Computed properties of TiTaNb2 (F-43m)

This crystal was derived from TiTaW2 (F-43m) by replacing W by Nb.

Method
Our DFT code relaxed the cell in r2SCAN, with our DFT code's soft PAW datasets, plane waves to 500 eV, Gaussian smearing of 0.1 eV. A copy was also relaxed with the hybrid HSE06 (our DFT code).

Computing times, on virtual CPUs of a shared AMD EPYC server
Method | k-points | One run
r2SCAN (our DFT code) | 11×11×11 | 44 s on 1 CPU
r2SCAN+SOC (our DFT code) | 11×11×11 | 70 s on 1 CPU
HSE06 (our DFT code) | 9×9×9 | 68 s on 4 CPUs
HISS+SOC (our DFT code) | 9×9×9 | 3.2 min on 16 CPUs
RPA@r2SCAN (VASP) | n/a | not given
One run is the wall time to compute the 4-atom cell from scratch, at fixed geometry with those k-points, plus any analysis of its bands, orbitals and charges, which differs between methods. The RPA's time for a cell covers about twenty starts of its program, on the primitive cell and several k-meshes, which count as one run.

The plasma energy is the unscreened one, from the bands' slopes on the Fermi surface, which was sampled on a fine grid of its own, and not on the k-mesh. It is not the plasmon's energy, which is shifted by transitions between bands. Among metals that have been measured, Drude fits to optical data mostly come within 10% of such values for simple and noble metals. They are up to about 40% lower for transition metals and their compounds, and lower still for strongly correlated ones. Spin-orbit coupling can matter with Ta: in tests on metals with 5d elements, it lowered the plasma energy by 5% typically and 17% at most. The product ρλ of resistivity and mean free path follows from the Fermi surface alone, which was sampled on a fine grid of its own, and not on the k-mesh. It assumes one mean free path λ for all electrons, and gives neither ρ nor λ by itself. The smaller it is, the less resistivity a thin film's or wire's surfaces add. As a guide to real films it is rough: among metals that have been measured, fits to resistivity against thickness match it for some, and are larger for most, at times tenfold. Spin-orbit coupling can matter with Ta: in tests on W and Pt, it raised ρλ by 10 to 25%. HSE06 tends to make a metal's bands too wide and its moments too large, so a GGA is often nearer to measurement.

Structure
The crystal is cubic (F-43m). Its primitive cell in JSON:
{"lattice_angstrom": [[0.0, 3.2869, 3.2869], [3.2869, 0.0, 3.2869], [3.2869, 3.2869, 0.0]], "species": ["Ti", "Ta", "Nb", "Nb"], "fractional": [[0.0, 0.0, 0.0], [0.75, 0.75, 0.75], [0.5, 0.5, 0.5], [0.25, 0.25, 0.25]]}

Properties
Property | Method and value
Formation energy (eV/atom) | r2SCAN gives 0.055, HSE06 gives 0.081
Volume per atom (Å³) | r2SCAN gives 17.76, HSE06 gives 17.67
Drude plasma energy (mean over directions), in eV | r2SCAN gives 7.56
Resistivity times mean free path, ρλ (mean over directions), in 10⁻¹⁶ Ω m² | r2SCAN gives 4.30

It has no band gap in r2SCAN, and the states at the Fermi level are mainly Nb d, Ti d and Ta d. It has none in HSE06 or HISS+SOC either.

Stability
At 0 K, PBEsol in our DFT code finds an imaginary vibration in a supercell of 256 atoms, which may only come from too few k-points, though BEEF-vdW in the program VASP finds no imaginary vibration at the zone centre. In r2SCAN it is unstable against its elements. The RPA's numerical error is about 5 meV per atom in a crystal with a clear gap and 15 in one without, or at times three times that, so it doesn't resolve smaller differences. In RPA@r2SCAN (VASP), at the r2SCAN geometry, this crystal's formation energy from the elements is 0.051 eV/atom.